Crystal record: HfTa3V4 (Cmmm)

This crystal was built from HfTa3Nb4 (P4/mmm) by rearranging the Hf and Ta atoms into a pattern of space group Cmmm, then replacing Nb by V.

Method
Structure relaxed by r2SCAN in the program VASP. Relaxed separately: PBEsol (VASP) and the machine-learned potential MACE-MPA-0.

Computing times, on virtual CPUs of a shared Intel Xeon server
Method | k-points | One run
r2SCAN (VASP) | 6×6×11 | not given
PBEsol (VASP) | 6×6×11 | not given
MS-PBEl (VASP) | 6×6×11 | not given
MACE-MPA-0 | n/a | under 1 s on 1 CPU
PBEsol+DMFT (w2dynamics) | 10×6×6 | 7.3 min on 8 CPUs
One run is the wall time to compute the 8-atom cell from scratch, at fixed geometry with those k-points, plus any analysis of its bands, orbitals and charges, which differs between methods. DMFT's k-points and times are for primitive cells, which can have fewer atoms, and one run covers its bands and all the iterations of its loop.

The density of states is a broadened average over interpolated bands, and can be 20% or more from the value at the Fermi level itself.

Properties
Method | Formation energy (eV/atom) | Volume per atom (Å³) | Bulk modulus (GPa) | Density of states at E_F (states/eV per atom)
r2SCAN | 0.075 | 16.23 | n/a | 1.73
PBEsol | 0.071 | 15.79 | n/a | 1.80
MACE-MPA-0 | 0.067 | 16.27 | 145 | n/a

It has no band gap in r2SCAN, and the states at the Fermi level are mainly V d. Dynamical mean-field theory (PBEsol+DMFT in w2dynamics; U = 4.9 eV and J = 0.64 eV on V d) describes the paramagnet at 600 K. Such results depend on U and J. The paramagnet is a Fermi liquid. It has a mass enhancement of 1.4 and no large unscreened d moment.

Stability
At 0 K, MACE-MPA-0 finds no imaginary vibration in a supercell of 32 atoms. In r2SCAN it is unstable against its elements.

Structure
The crystal is orthorhombic (Cmmm). Its primitive cell in POSCAR format:
HfTa3V4
1.0
-2.2509 2.2509 6.3787
-2.2509 2.2509 -6.3787
-2.2606 -2.2606 0
V Hf Ta
4 1 3
Direct
0.3992 0.1319 0.5
0.8681 0.6008 0.5
0.6077 0.8611 0.5
0.1389 0.3923 0.5
0.0035 0.9965 0
0.5035 0.4965 0
0.2514 0.7486 0
0.7555 0.2445 0